Relaxed structures: FeAl

In FeAl, one Al atom in 16 was replaced by Si, Zn or Sn. All runs used one cell of 32 atoms, in which the atoms and the lattice relaxed.

FeAl (Pm-3m), spin-polarized, relaxed in PBE (GPAW):
{"group": "Pm-3m", "cell": {"a": 2.882}, "sites": [["Al", "1a", 0, 0, 0], ["Fe", "1b", 0.5, 0.5, 0.5]]}

Si substituting for Al in FeAl (Pm-3m), 1 in 16, spin-polarized, relaxed in PBE (GPAW):
{"group": "Fm-3m", "cell": {"a": 11.504}, "sites": [["Al", "4b", 0, 0, 0.5], ["Al", "8c", 0.25, 0.25, 0.25], ["Al", "24d", 0, 0.25, 0.25], ["Al", "24e", 0, 0, 0.2562], ["Fe", "32f", 0.1203, 0.1203, 0.1203], ["Fe", "32f", 0.1263, 0.1263, 0.3737], ["Si", "4a", 0, 0, 0]]}

Zn substituting for Al in FeAl (Pm-3m), 1 in 16, spin-polarized, relaxed in PBE (GPAW):
{"group": "Fm-3m", "cell": {"a": 11.543}, "sites": [["Al", "4b", 0, 0, 0.5], ["Al", "8c", 0.25, 0.25, 0.25], ["Al", "24d", 0, 0.25, 0.25], ["Al", "24e", 0, 0, 0.255], ["Fe", "32f", 0.1232, 0.1232, 0.1232], ["Fe", "32f", 0.1265, 0.1265, 0.3735], ["Zn", "4a", 0, 0, 0]]}

Sn substituting for Al in FeAl (Pm-3m), 1 in 16, spin-polarized, relaxed in PBE (GPAW):
{"group": "Fm-3m", "cell": {"a": 11.594}, "sites": [["Al", "4b", 0, 0, 0.5], ["Al", "8c", 0.25, 0.25, 0.25], ["Al", "24d", 0, 0.25, 0.25], ["Al", "24e", 0, 0, 0.252], ["Fe", "32f", 0.1248, 0.1248, 0.3752], ["Fe", "32f", 0.1276, 0.1276, 0.1276], ["Sn", "4a", 0, 0, 0]]}
